Relaxed structures: Ru5Sn7

The amount of Bi in Ru5Sn7 was varied, by putting it in place of one Sn atom (site 3 of 3) in cells of 36 and 12 atoms. In each cell the atoms and the lattice relaxed.

Ru5Sn7 (I4mm), relaxed in HSE06:
{"group": "I4mm", "cell": {"a": 8.566, "c": 6.298}, "sites": [["Ru", "2a", 0, 0, 0.9996], ["Ru", "8d", 0, 0.2403, 0.3005], ["Sn", "2a", 0, 0, 0.5893], ["Sn", "4b", 0, 0.5, 0.0686], ["Sn", "8c", 0.2135, 0.2135, 0.9647]]}

Bi substituting for Sn (site 3 of 3) in Ru5Sn7 (I4mm), 4.76% Bi, relaxed in r2SCAN:
36
Lattice="0.0048 8.604 -0.0059 8.604 0.0048 -0.0059 4.306 -4.2931 -9.5682" pbc="T T T"
Ru 4.295 4.295 -9.539
Sn 11.056 -2.45 -9.383
Sn 6.15 2.456 -9.383
Sn 11.067 2.467 -9.363
Bi 6.137 -2.462 -9.327
Ru 8.628 -2.056 -8.291
Ru 6.543 0.028 -8.291
Ru 10.676 0.009 -8.295
Ru 8.608 2.077 -8.295
Sn 4.29 4.29 -6.931
Sn 4.311 0.008 -6.793
Sn 8.612 4.316 -6.799
Ru 8.612 0.012 -6.371
Sn 10.457 -1.832 -6.182
Sn 6.767 1.858 -6.182
Sn 10.455 1.856 -6.18
Sn 6.783 -1.816 -6.112
Ru 4.306 -2.232 -5.102
Ru 4.31 2.243 -5.108
Ru 6.372 4.31 -5.108
Ru 10.847 4.315 -5.114
Sn 8.613 0.014 -3.77
Sn 4.305 0.006 -3.61
Sn 8.61 4.31 -3.616
Ru 4.307 4.307 -3.178
Sn 2.462 2.462 -3.011
Sn 6.15 2.46 -2.999
Sn 6.148 6.148 -2.988
Sn 2.46 6.15 -2.999
Ru 2.074 0.001 -1.931
Ru 6.553 0.001 -1.924
Ru 8.605 2.079 -1.937
Ru 8.605 6.558 -1.93
Sn 4.319 4.319 -0.573
Sn 4.327 -0.042 -0.436
Sn 8.562 4.332 -0.442

Bi substituting for Sn (site 3 of 3) in Ru5Sn7 (I4mm), 4.76% Bi, relaxed in PBEsol:
36
Lattice="0.0053 8.568 -0.0033 8.568 0.0053 -0.0033 4.285 -4.2777 -9.5091" pbc="T T T"
Ru 12.843 4.28 -9.503
Bi 6.109 -2.454 -9.254
Sn 11.009 -2.443 -9.309
Sn 6.119 2.447 -9.309
Sn 11.02 2.458 -9.287
Ru 8.59 -2.041 -8.237
Ru 6.521 0.028 -8.237
Ru 10.622 0.007 -8.242
Ru 8.57 2.059 -8.242
Sn 4.272 4.272 -6.897
Sn 4.29 0.007 -6.762
Sn 8.575 4.296 -6.765
Ru 8.574 0.011 -6.352
Sn 6.754 -1.809 -6.06
Sn 10.409 -1.824 -6.126
Sn 6.739 1.847 -6.126
Sn 10.408 1.845 -6.125
Ru 4.285 -2.232 -5.071
Ru 4.29 2.239 -5.074
Ru 6.336 4.291 -5.074
Ru 10.807 4.295 -5.078
Sn 8.576 0.013 -3.755
Sn 4.286 0.004 -3.599
Sn 8.572 4.292 -3.602
Ru 4.287 4.287 -3.176
Sn 2.451 2.451 -2.975
Sn 6.121 2.451 -2.963
Sn 2.451 6.121 -2.963
Sn 6.119 6.119 -2.95
Ru 2.056 -0.001 -1.918
Ru 6.532 0 -1.912
Ru 8.567 2.062 -1.922
Ru 8.568 6.537 -1.916
Sn 4.3 4.3 -0.575
Sn 4.307 -0.039 -0.444
Sn 8.529 4.312 -0.447

Bi substituting for Sn (site 3 of 3) in Ru5Sn7 (I4mm), 4.76% Bi, relaxed in HSE06:
36
Lattice="0.0046 8.5589 -0.0079 8.5589 0.0046 -0.0079 4.2858 -4.2684 -9.5134" pbc="T T T"
Ru 4.276 4.276 -9.487
Bi 6.101 -2.453 -9.262
Sn 11.006 -2.443 -9.314
Sn 6.111 2.452 -9.314
Sn 11.018 2.464 -9.294
Ru 8.578 -2.043 -8.255
Ru 6.511 0.024 -8.255
Ru 10.62 0.01 -8.252
Ru 8.564 2.066 -8.252
Sn 4.27 4.27 -6.898
Sn 4.29 0.008 -6.779
Sn 8.567 4.295 -6.787
Ru 8.564 0.01 -6.338
Sn 6.753 -1.801 -6.063
Sn 10.394 -1.814 -6.133
Sn 6.74 1.839 -6.133
Sn 10.393 1.838 -6.129
Ru 4.283 -2.22 -5.077
Ru 4.29 2.235 -5.082
Ru 6.338 4.288 -5.085
Ru 10.794 4.294 -5.09
Sn 8.572 0.017 -3.756
Sn 4.282 0.007 -3.614
Sn 8.566 4.287 -3.622
Ru 4.285 4.285 -3.161
Sn 2.46 2.46 -2.977
Sn 6.114 2.458 -2.966
Sn 2.458 6.114 -2.966
Sn 6.11 6.11 -2.955
Ru 2.063 0.008 -1.921
Ru 6.521 0.005 -1.919
Ru 8.567 2.067 -1.929
Ru 8.564 6.526 -1.927
Sn 4.298 4.298 -0.577
Sn 4.303 -0.05 -0.457
Sn 8.509 4.308 -0.465

Bi substituting for Sn (site 3 of 3) in Ru5Sn7 (I4mm), 14.3% Bi, relaxed in r2SCAN:
12
Lattice="0.0129 0.0129 -6.419 4.3115 -4.2986 -3.2095 -4.3124 -4.3124 -3.1918" pbc="T T T"
Ru 0.001 -6.525 -8.343
Sn -4.303 -4.303 -6.952
Sn -0.036 -4.267 -6.846
Ru 0 0 -6.374
Sn -1.823 -1.823 -6.157
Sn 1.859 -1.845 -6.241
Ru -2.227 -4.311 -5.133
Ru 2.254 -4.279 -5.136
Sn 0.031 -4.347 -3.637
Bi -2.477 -2.477 -2.953
Sn 2.453 -2.452 -3.032
Ru 0.02 -2.058 -1.927

Bi substituting for Sn (site 3 of 3) in Ru5Sn7 (I4mm), 14.3% Bi, relaxed in PBEsol:
12
Lattice="0.0083 0.0083 -6.3779 4.2905 -4.2823 -3.1889 -4.2971 -4.2971 -3.1776" pbc="T T T"
Ru -0.007 -6.516 -8.293
Sn -4.292 -4.292 -6.925
Sn -0.038 -4.258 -6.816
Ru -0.003 -0.003 -6.356
Sn 1.846 -1.84 -6.188
Sn -1.82 -1.82 -6.112
Ru -2.234 -4.297 -5.104
Ru 2.25 -4.264 -5.1
Sn 0.024 -4.328 -3.627
Sn 2.443 -2.445 -2.999
Bi -2.467 -2.467 -2.928
Ru 0.018 -2.04 -1.911

Bi substituting for Sn (site 3 of 3) in Ru5Sn7 (I4mm), 14.3% Bi, relaxed in HSE06:
12
Lattice="0.0261 0.0261 -6.3873 4.2921 -4.266 -3.1936 -4.2791 -4.2791 -3.1581" pbc="T T T"
Ru 0.025 -6.47 -8.285
Sn -4.262 -4.262 -6.907
Sn -0.032 -4.223 -6.819
Ru 0.013 0.013 -6.345
Sn 1.857 -1.814 -6.198
Sn -1.792 -1.792 -6.099
Ru -2.204 -4.267 -5.092
Ru 2.25 -4.244 -5.12
Sn 0.043 -4.324 -3.625
Sn 2.452 -2.435 -3.005
Bi -2.462 -2.462 -2.911
Ru 0.022 -2.042 -1.926
